Relaxed structures: Hg4ZnSeTe4

In Hg4ZnSeTe4, every Zn atom was replaced by Mg or Cd. Each began in the structure of Hg4ZnSeTe4, and the atoms and the lattice relaxed within its symmetry.

Hg4ZnSeTe4 (I-4), relaxed in PBE (GPAW):
{"group": "I-4", "cell": {"a": 10.227, "c": 6.48}, "sites": [["Hg", "8g", 0.0973, 0.1987, 0.2365], ["Se", "2a", 0, 0, 0], ["Te", "8g", 0.0934, 0.6943, 0.5163], ["Zn", "2d", 0, 0.5, 0.75]]}

Hg4ZnSeTe4 (I-4), relaxed in PBEsol (SIESTA):
{"group": "I-4", "cell": {"a": 9.97, "c": 6.299}, "sites": [["Hg", "8g", 0.0967, 0.1974, 0.2375], ["Se", "2a", 0, 0, 0], ["Te", "8g", 0.0945, 0.6949, 0.5145], ["Zn", "2d", 0, 0.5, 0.75]]}

Hg4MgSeTe4 (I-4), relaxed in PBEsol (SIESTA):
{"group": "I-4", "cell": {"a": 10.091, "c": 6.377}, "sites": [["Hg", "8g", 0.0979, 0.1943, 0.2346], ["Mg", "2d", 0, 0.5, 0.75], ["Se", "2a", 0, 0, 0], ["Te", "8g", 0.0982, 0.7032, 0.5006]]}

Hg4CdSeTe4 (I-4), relaxed in PBE (GPAW):
{"group": "I-4", "cell": {"a": 10.371, "c": 6.565}, "sites": [["Cd", "2d", 0, 0.5, 0.75], ["Hg", "8g", 0.0965, 0.1949, 0.2367], ["Se", "2a", 0, 0, 0], ["Te", "8g", 0.0994, 0.7025, 0.502]]}

Hg4CdSeTe4 (I-4), relaxed in PBEsol (SIESTA):
{"group": "I-4", "cell": {"a": 10.107, "c": 6.384}, "sites": [["Cd", "2d", 0, 0.5, 0.75], ["Hg", "8g", 0.0968, 0.1939, 0.2362], ["Se", "2a", 0, 0, 0], ["Te", "8g", 0.0996, 0.7033, 0.5001]]}

Hg4CdSeTe4 (I-4), held on the lattice of Hg4ZnSeTe4, relaxed in r2SCAN (VASP):
{"group": "I-4", "cell": {"a": 10.114, "c": 6.416}, "sites": [["Cd", "2d", 0, 0.5, 0.75], ["Hg", "8g", 0.0958, 0.1959, 0.2328], ["Se", "2a", 0, 0, 0], ["Te", "8g", 0.0991, 0.7044, 0.5025]]}

Hg4CdSeTe4 (I-4), held on the lattice of Hg4ZnSeTe4, relaxed in PBE (GPAW):
{"group": "I-4", "cell": {"a": 10.227, "c": 6.48}, "sites": [["Cd", "2d", 0, 0.5, 0.75], ["Hg", "8g", 0.0962, 0.1955, 0.2354], ["Se", "2a", 0, 0, 0], ["Te", "8g", 0.0991, 0.703, 0.5026]]}

Hg4CdSeTe4 (I-4), held on the lattice of Hg4ZnSeTe4, relaxed in PBEsol (SIESTA):
{"group": "I-4", "cell": {"a": 9.968, "c": 6.299}, "sites": [["Cd", "2d", 0, 0.5, 0.75], ["Hg", "8g", 0.0973, 0.1943, 0.2347], ["Se", "2a", 0, 0, 0], ["Te", "8g", 0.0988, 0.7037, 0.5003]]}
